Magnetic moments of Y3Mn13C2 (P6/mmm)

The starting structure is that of Y3Co13B2 (P6/mmm), with Co replaced by Mn, and B replaced by C.

Method
VASP relaxed the atoms and the lattice in PBE, with PBE PAW potentials (C, Mn_pv, Y_sv), a 520 eV cutoff, Gaussian smearing of 0.1 eV and 6×6×3 k-points along the computed cell's own vectors. The spins are collinear and spin–orbit coupling is left out, so no moment has an orbital part. An atom's moment is the part within a sphere round it, so the atoms' moments needn't add up to the cell's. In a test, such moments on V to Ni lay typically 0.2 to 0.4 μB from measured ordered moments. In a test, a search of spin orders like the one below ended with antiparallel spins for three in four known antiferromagnets, and with parallel ones for seven in eight ferromagnets.

Computing times, on virtual CPUs of a shared Intel Xeon server
Method | k-points | Work | Runs | Total CPU time
PBE (VASP) | 6×6×3 | 1 cell of 18 atoms, relaxed | 10 | 19 h
A total includes any relaxation, mostly from another method's geometry, and further runs for band edges, spin states, other properties or references, whose cells and meshes can differ.

The PBE formation energy is against the pure elements, each relaxed by the same method, and has no fitted corrections. In a test on known compounds, such values lay typically 0.05 eV per atom from measured enthalpies, and over 0.18 in one case of ten.

Structure
The crystal is hexagonal (P6/mmm). Its 18-atom cell in extended XYZ format, in Å:
18
Lattice="5.1477 0 0 -2.5738 4.458 0 0 0 10.5476" pbc="T T T"
C 0 2.972 0
C 2.574 1.486 0
Mn -1.287 2.229 1.384
Mn 2.574 0 1.384
Mn 1.287 2.229 1.384
Mn -1.287 2.229 9.164
Mn 2.574 0 9.164
Mn 1.287 2.229 9.164
Mn 0 2.972 3.441
Mn 2.574 1.486 3.441
Mn 2.574 1.486 7.107
Mn 0 2.972 7.107
Mn -1.287 2.229 5.274
Mn 2.574 0 5.274
Mn 1.287 2.229 5.274
Y 0 0 3.379
Y 0 0 7.168
Y 0 0 0

Spin moments in μB, in the same order of atoms:
PBE: −0.11 −0.11 1.69 1.69 1.69 1.69 1.69 1.69 1.69 1.69 1.69 1.69 −1.80 −1.80 −1.80 −0.02 −0.02 −0.04

Results
Property | Method and value
Net spin moment of the 18-atom cell | PBE gives 11.28 μB
Formation energy | PBE gives 0.022 eV/atom
Volume | PBE gives 13.45 Å³ per atom

In PBE the state given has antiparallel spins that don't cancel, and no gap or one of under 0.1 eV. Its spins started with sizes of 4 μB on some of the Mn. The crystal was first relaxed from a start with parallel spins, and two other patterns of signs were then tried at that geometry. The lower lay 40 meV per atom of Mn below the first state, so it was relaxed in its turn and is the one given. The first had parallel spins, with a net moment of 13.08 μB for this cell. An order that wasn't tried may lie lower. The relaxation kept the symmetry of the atoms and their starting spins. Any distortions of under 0.02 Å were then averaged out.

As the formation energy is positive, the crystal is unstable against its elements in this method.